Magnetic moments of Mg15V11InPb2 (Cm)

The starting structure is that of Mg17HgAl11 (Cm), with Al replaced by V, the Mg on one of its sites replaced by Pb, and Hg replaced by In.

Method
VASP relaxed the atoms and the lattice in PBE, with PBE PAW potentials (Mg, V_pv, In_d, Pb_d), a 520 eV cutoff, Gaussian smearing of 0.1 eV and 4×4×4 k-points along the computed cell's own vectors. The spins are collinear and spin–orbit coupling is left out, so no moment has an orbital part. An atom's moment is the part within a sphere round it, so the atoms' moments needn't add up to the cell's. In a test, such moments on V to Ni lay typically 0.2 to 0.4 μB from measured ordered moments. In a test, a search of spin orders like the one below ended with antiparallel spins for three in four known antiferromagnets, and with parallel ones for seven in eight ferromagnets.

Computing times, on virtual CPUs of a shared server
Method | k-points | Work | Runs | Total CPU time
PBE (VASP) | 4×4×4 | 1 cell of 29 atoms, relaxed | 8 | 72 h
A total includes any relaxation, mostly from another method's geometry, and further runs for band edges, spin states, other properties or references, whose cells and meshes can differ.

The PBE formation energy is against the pure elements, each relaxed by the same method, and has no fitted corrections. In a test on known compounds, such values lay typically 0.05 eV per atom from measured enthalpies, and over 0.18 in one case of ten.

Structure
The crystal is monoclinic (Cm). Its 29-atom cell in extended XYZ format, in Å:
29
Lattice="5.2057 -7.1577 -0.0892 5.2057 7.1577 -0.0892 -5.303 0 7.5858" pbc="T T T"
Mg -0.586 0 5.329
Mg 6.91 0 4.828
Mg 4.682 0 2.083
Mg -5.286 0 7.579
Mg 1.76 0 2.505
Mg 5.654 -1.967 -0.048
Mg 1.318 -2.282 4.316
Mg 6.647 -2.213 2.89
Mg 3.391 4.583 -0.018
Mg 3.733 -2.904 2.305
Mg 3.733 2.904 2.305
Mg 3.391 -4.583 -0.018
Mg 6.647 2.213 2.89
Mg 1.318 2.282 4.316
Mg 5.654 1.967 -0.048
V 7.746 0 1.412
V 2.714 -1.256 -0.04
V 4.347 -1.377 4.76
V -0.95 -1.192 2.598
V 0.969 -2.519 1.224
V 0.861 4.64 6.26
V 0.861 -4.64 6.26
V 0.969 2.519 1.224
V -0.95 1.192 2.598
V 4.347 1.377 4.76
V 2.714 1.256 -0.04
In 2.294 0 6.12
Pb -1.586 -2.812 5.18
Pb -1.586 2.812 5.18

Spin moments in μB, in the same order of atoms:
PBE: 0.00 0.00 0.00 −0.01 −0.01 0.00 0.00 0.01 0.00 0.01 0.01 0.00 0.01 0.00 0.00 0.94 0.76 2.17 −0.09 1.59 −1.07 −1.07 1.59 −0.09 2.17 0.76 −0.03 0.02 0.02

Results
Net spin moment of the 29-atom cell: PBE gives 9.47 μB
Formation energy: PBE gives 0.321 eV/atom
Volume: PBE gives 19.26 Å³ per atom

In PBE the state given has antiparallel spins that don't cancel, and no gap or one of under 0.1 eV. Its spins started with sizes of 2.5 μB on V. The crystal was first relaxed from a start with parallel spins, and two other patterns of signs were then tried at that geometry. The first state is the one given. The nearest other had antiparallel spins that don't cancel, with a net moment of 0.29 μB for this cell, and lay within 1 meV per atom of V of it, above or below. So small a difference leaves the true order open. The relaxation kept the symmetry of the atoms and their starting spins. Any distortions of under 0.02 Å were then averaged out.

As the formation energy is positive, the crystal is unstable against its elements in this method.